Relaxed structures: TiTe2S

In TiTe2S, every Ti atom was replaced by Zr or Hf. Each began in the structure of TiTe2S, and the atoms and the lattice relaxed within its symmetry.

TiTe2S (P21/m), relaxed in r2SCAN+D3(BJ)-ATM:
{"group": "P2_1/m", "cell": {"a": 5.427, "b": 3.652, "c": 9.912, "beta": 101.17}, "sites": [["S", "2e", 0.069, 0.75, 0.8008], ["Te", "2e", 0.2726, 0.25, 0.5513], ["Te", "2e", 0.3568, 0.25, 0.1479], ["Ti", "2e", 0.1857, 0.75, 0.3274]]}

TiTe2S (P21/m), relaxed in HSE06+D3(BJ):
{"group": "P2_1/m", "cell": {"a": 5.243, "b": 3.549, "c": 9.401, "beta": 101.61}, "sites": [["S", "2e", 0.0861, 0.75, 0.8189], ["Te", "2e", 0.2719, 0.25, 0.5533], ["Te", "2e", 0.3825, 0.25, 0.1425], ["Ti", "2e", 0.1806, 0.75, 0.3156]]}

ZrTe2S (P21/m), relaxed in r2SCAN+D3(BJ):
{"group": "P2_1/m", "cell": {"a": 5.581, "b": 3.875, "c": 10.032, "beta": 100.26}, "sites": [["S", "2e", 0.0618, 0.75, 0.8074], ["Te", "2e", 0.2714, 0.25, 0.555], ["Te", "2e", 0.3551, 0.25, 0.1413], ["Zr", "2e", 0.189, 0.75, 0.3265]]}

ZrTe2S (P21/m), relaxed in rVV10:
{"group": "P2_1/m", "cell": {"a": 5.585, "b": 3.856, "c": 10.15, "beta": 101.77}, "sites": [["S", "2e", 0.0875, 0.75, 0.816], ["Te", "2e", 0.2735, 0.25, 0.5539], ["Te", "2e", 0.3831, 0.25, 0.1447], ["Zr", "2e", 0.1767, 0.75, 0.3143]]}

ZrTe2S (P21/m), relaxed in r2SCAN+D3(BJ)-ATM:
{"group": "P2_1/m", "cell": {"a": 5.597, "b": 3.885, "c": 10.073, "beta": 100.15}, "sites": [["S", "2e", 0.0597, 0.75, 0.8057], ["Te", "2e", 0.2712, 0.25, 0.5548], ["Te", "2e", 0.3544, 0.25, 0.1424], ["Zr", "2e", 0.1898, 0.75, 0.3277]]}

ZrTe2S (P21/m), relaxed in HSE06+D3(BJ):
{"group": "P2_1/m", "cell": {"a": 5.342, "b": 3.746, "c": 9.679, "beta": 101.31}, "sites": [["S", "2e", 0.0913, 0.75, 0.8248], ["Te", "2e", 0.2716, 0.25, 0.5544], ["Te", "2e", 0.3945, 0.25, 0.1399], ["Zr", "2e", 0.1793, 0.75, 0.3115]]}

HfTe2S (P21/m), relaxed in rVV10:
{"group": "P2_1/m", "cell": {"a": 5.579, "b": 3.824, "c": 10.119, "beta": 101.9}, "sites": [["Hf", "2e", 0.1762, 0.75, 0.3149], ["S", "2e", 0.0883, 0.75, 0.8144], ["Te", "2e", 0.2735, 0.25, 0.5535], ["Te", "2e", 0.3837, 0.25, 0.1457]]}

HfTe2S (P21/m), relaxed in r2SCAN+D3(BJ)-ATM:
{"group": "P2_1/m", "cell": {"a": 5.462, "b": 3.792, "c": 10.101, "beta": 101.58}, "sites": [["Hf", "2e", 0.1785, 0.75, 0.3188], ["S", "2e", 0.0863, 0.75, 0.8099], ["Te", "2e", 0.2726, 0.25, 0.5524], ["Te", "2e", 0.3809, 0.25, 0.1495]]}

HfTe2S (P21/m), relaxed in HSE06+D3(BJ):
{"group": "P2_1/m", "cell": {"a": 5.34, "b": 3.729, "c": 9.69, "beta": 101.44}, "sites": [["Hf", "2e", 0.1787, 0.75, 0.3125], ["S", "2e", 0.0925, 0.75, 0.8226], ["Te", "2e", 0.2718, 0.25, 0.554], ["Te", "2e", 0.3939, 0.25, 0.1411]]}

ZrTe2S (P21/m), held on the lattice of TiTe2S, relaxed in r2SCAN+D3(BJ):
{"group": "P2_1/m", "cell": {"a": 5.408, "b": 3.641, "c": 9.847, "beta": 101.41}, "sites": [["S", "2e", 0.0935, 0.75, 0.8267], ["Te", "2e", 0.2729, 0.25, 0.5557], ["Te", "2e", 0.3927, 0.25, 0.1392], ["Zr", "2e", 0.1786, 0.75, 0.3114]]}

ZrTe2S (P21/m), held on the lattice of TiTe2S, relaxed in rVV10:
{"group": "P2_1/m", "cell": {"a": 5.503, "b": 3.677, "c": 9.942, "beta": 102.05}, "sites": [["S", "2e", 0.0974, 0.75, 0.8275], ["Te", "2e", 0.274, 0.25, 0.5565], ["Te", "2e", 0.3875, 0.25, 0.1373], ["Zr", "2e", 0.1753, 0.75, 0.3102]]}

ZrTe2S (P21/m), held on the lattice of TiTe2S, relaxed in r2SCAN+D3(BJ)-ATM:
{"group": "P2_1/m", "cell": {"a": 5.427, "b": 3.653, "c": 9.912, "beta": 101.19}, "sites": [["S", "2e", 0.0909, 0.75, 0.8245], ["Te", "2e", 0.2726, 0.25, 0.5552], ["Te", "2e", 0.3934, 0.25, 0.1409], ["Zr", "2e", 0.1795, 0.75, 0.3124]]}

ZrTe2S (P21/m), held on the lattice of TiTe2S, relaxed in HSE06+D3(BJ):
{"group": "P2_1/m", "cell": {"a": 5.243, "b": 3.55, "c": 9.399, "beta": 101.63}, "sites": [["S", "2e", 0.0981, 0.75, 0.8377], ["Te", "2e", 0.2728, 0.25, 0.5584], ["Te", "2e", 0.3976, 0.25, 0.1311], ["Zr", "2e", 0.1792, 0.75, 0.3081]]}
